Monoclinic Au2InAlS2Se2 from first principles

This crystal was derived from Cu2InAlS2Se2 (C2) by replacing Cu by Au.

We optimised the atoms and lattice with plane-wave HSE06 in our DFT code, keeping the symmetry. For comparison we relaxed it with r2SCAN (our DFT code) and the machine-learned potential PET-OMat-S.

Computing times, on virtual CPUs of a shared AMD EPYC server
Method | k-points | One run
HSE06 (our DFT code) | 5×5×7 | 74 s on 6 CPUs
r2SCAN (our DFT code) | 5×5×7 | 1.7 min on 1 CPU
revTPSS (VASP) | 5×5×7 | not given
MVS (VASP) | 5×5×7 | not given
M06-2X (VASP) | 3×3×4 | not given
PET-OMat-S | n/a | under 1 s on 1 CPU
One run is the wall time to compute the 8-atom cell from scratch, at fixed geometry with those k-points, plus any analysis of its bands, orbitals and charges, which differs between methods.

The formation energy's elemental references include the S8 molecule.

Property | HSE06 | r2SCAN | PET-OMat-S
Band gap (eV) | 2.37 | 1.85 | n/a
Formation energy (eV/atom) | −0.538 | −0.553 | −0.447
Volume per atom (Å³) | 25.51 | 24.93 | 26.09
Bulk modulus (GPa) | n/a | n/a | 27
Harmonic-mean electron mass (m_e) | n/a | 0.284 | n/a
Harmonic-mean hole mass (m_e) | n/a | 1.14 | n/a

In HSE06 the gap is indirect. M06-2X typically makes a semiconductor's gap 2.3 eV too wide. The hybrid M06-2X in the program VASP disagrees on the band gap, giving 4.91 eV.

At 0 K, HSE06 finds no imaginary vibration at the zone centre, though PBEsol in our DFT code finds a vibration that is very soft or unstable.

data_Au2InAlS2Se2
_symmetry_space_group_name_H-M 'C2'
_symmetry_Int_Tables_number 5
_cell_length_a 8.19
_cell_length_b 11.563
_cell_length_c 5.861
_cell_angle_alpha 90
_cell_angle_beta 132.65
_cell_angle_gamma 90
loop_
_atom_site_label
_atom_site_fract_x
_atom_site_fract_y
_atom_site_fract_z
Al1 0 0.6944 0.5
S1 0.2995 0.0994 0.047
Au1 0 0.0595 0
Au2 0 0.2894 0.5
Se1 0.2979 0.3419 0.5217
In1 0 0.4472 0

Al has 2 S at 2.25 and 2 Se at 2.44 Å; In has 2 S at 2.55 and 2 Se at 2.58 Å.